Relaxed structures: NiVAs2

A uniaxial stress strained NiVAs2 along [100]. Positive strain is tensile. Indices refer to the conventional cell of the ordered crystal (Pmn21). The atoms and the rest of the lattice relaxed, so that the only stress is the imposed one.

NiVAs2 (Pmn21), -1.6% uniaxial strain along [100], spin-polarized, relaxed in PBEsol (VASP):
{"group": "Pmn2_1", "cell": {"a": 3.314, "b": 5.566, "c": 6.178}, "sites": [["As", "2a", 0, 0.4594, 0.0795], ["As", "2a", 0, 0.9399, 0.4256], ["Ni", "2a", 0, 0.2525, 0.6917], ["V", "2a", 0, 0.7601, 0.8032]]}

NiVAs2 (Pmn21), -0.8% uniaxial strain along [100], spin-polarized, relaxed in PBEsol (VASP):
{"group": "Pmn2_1", "cell": {"a": 3.34, "b": 5.552, "c": 6.162}, "sites": [["As", "2a", 0, 0.4596, 0.0803], ["As", "2a", 0, 0.9396, 0.4245], ["Ni", "2a", 0, 0.253, 0.692], ["V", "2a", 0, 0.7604, 0.8032]]}

NiVAs2 (Pmn21), +0.8% uniaxial strain along [100], spin-polarized, relaxed in PBEsol (VASP):
{"group": "Pmn2_1", "cell": {"a": 3.394, "b": 5.525, "c": 6.132}, "sites": [["As", "2a", 0, 0.4602, 0.0821], ["As", "2a", 0, 0.939, 0.4222], ["Ni", "2a", 0, 0.2537, 0.6927], ["V", "2a", 0, 0.7608, 0.803]]}

NiVAs2 (Pmn21), +1.6% uniaxial strain along [100], spin-polarized, relaxed in PBEsol (VASP):
{"group": "Pmn2_1", "cell": {"a": 3.421, "b": 5.511, "c": 6.118}, "sites": [["As", "2a", 0, 0.4605, 0.0831], ["As", "2a", 0, 0.9388, 0.4211], ["Ni", "2a", 0, 0.254, 0.6929], ["V", "2a", 0, 0.761, 0.8029]]}

NiVAs2 (Pmn21), +1.6% uniaxial strain along [100], other dimensions held, spin-polarized, relaxed in PBEsol (VASP):
{"group": "Pmn2_1", "cell": {"a": 3.421, "b": 5.539, "c": 6.147}, "sites": [["As", "2a", 0, 0.4616, 0.083], ["As", "2a", 0, 0.9396, 0.4216], ["Ni", "2a", 0, 0.2533, 0.6932], ["V", "2a", 0, 0.7605, 0.8023]]}
